Crystal record: Cu6GaBi (Pmm2)

This crystal was built from Cu6GaAs (Pmm2; itself made from Cu3Sn by substitution) by replacing As by Bi.

Method
Structure relaxed by PBE in the program VASP. Relaxed separately: the machine-learned potential PET-MAD-S 1.6.

Computing times, on virtual CPUs of a shared server
Method | k-points | One run
PBE (VASP) | 9×7×8 | 4.4 min on 2 CPUs
r2SCAN (VASP) | 9×7×8 | 4.2 min on 12 CPUs
PET-MAD-S 1.6 | n/a | under 1 s on 1 CPU
One run is the wall time to compute the 8-atom cell from scratch, at fixed geometry with those k-points, plus any analysis of its bands, orbitals and charges, which differs between methods.

The density of states is a broadened average over interpolated bands, and can be 20% or more from the value at the Fermi level itself.

Structure
data_Cu6GaBi
_symmetry_space_group_name_H-M 'Pmm2'
_symmetry_Int_Tables_number 25
_cell_length_a 4.214
_cell_length_b 5.927
_cell_length_c 4.706
_cell_angle_alpha 90
_cell_angle_beta 90
_cell_angle_gamma 90
loop_
_atom_site_label
_atom_site_fract_x
_atom_site_fract_y
_atom_site_fract_z
Cu1 0.5 0 0.2513
Cu2 0 0.2837 0.1708
Cu3 0.5 0.2909 0.8559
Cu4 0 0.5 0.6688
Ga1 0.5 0.5 0.3516
Bi1 0 0 0.675

Stability
At 0 K, PET-MAD-S 1.6 finds it unstable, with imaginary vibration in a supercell of 64 atoms (down to 27i cm⁻¹). In PBE it is unstable against its elements.

Properties
Property | PBE | PET-MAD-S 1.6
Formation energy (eV/atom) | 0.062 | 0.079
Volume per atom (Å³) | 14.69 | 14.03
Bulk modulus (GPa) | n/a | 103
Density of states at E_F (states/eV per atom) | 0.31 | n/a

It has no band gap in PBE.